Relaxed structures: FePdNi

Films of FePdNi with (100) faces were cut to different thicknesses. Each has the bulk's composition, and bare surfaces. The in-plane lattice was held at the bulk's, and all atoms relaxed.

The (100) surface of FePdNi (I4mm), 3.9 Å film, spin-polarized, relaxed in PBEsol:
9
Lattice="10.6853 0 0 0 2.6187 0 0 0 15.6186" pbc="T T F"
Pd 8.849 1.309 6.406
Ni 1.476 1.309 6.663
Fe 5.435 1.309 6.687
Pd 3.447 0 7.809
Ni 7.116 0 7.809
Fe 10.525 0 7.809
Fe 5.435 1.309 8.931
Ni 1.476 1.309 8.955
Pd 8.849 1.309 9.212

The (100) surface of FePdNi (I4mm), 5.2 Å film, spin-polarized, relaxed in PBEsol:
12
Lattice="10.6853 0 0 0 2.6187 0 0 0 16.9279" pbc="T T F"
Ni 1.278 1.309 6.617
Pd 8.787 1.309 6.593
Fe 5.685 1.309 6.673
Pd 3.49 0 7.251
Ni 7.144 0 8.043
Fe 10.467 0 7.988
Ni 1.802 1.309 8.885
Fe 5.124 1.309 8.94
Pd 8.833 1.309 9.677
Fe 0.343 0 10.255
Pd 3.444 0 10.335
Ni 6.621 0 10.31

The (100) surface of FePdNi (I4mm), 6.5 Å film, spin-polarized, relaxed in PBEsol:
15
Lattice="10.6853 0 0 0 2.6187 0 0 0 18.2372" pbc="T T F"
Pd 8.803 1.309 6.487
Ni 1.55 1.309 6.68
Fe 5.41 1.309 6.691
Pd 3.471 0 7.702
Ni 6.989 0 7.826
Fe 10.638 0 7.764
Ni 1.573 1.309 9.119
Fe 5.319 1.309 9.119
Pd 8.842 1.309 9.119
Ni 6.989 0 10.412
Pd 3.471 0 10.535
Fe 10.638 0 10.473
Fe 5.41 1.309 11.546
Ni 1.55 1.309 11.557
Pd 8.803 1.309 11.75
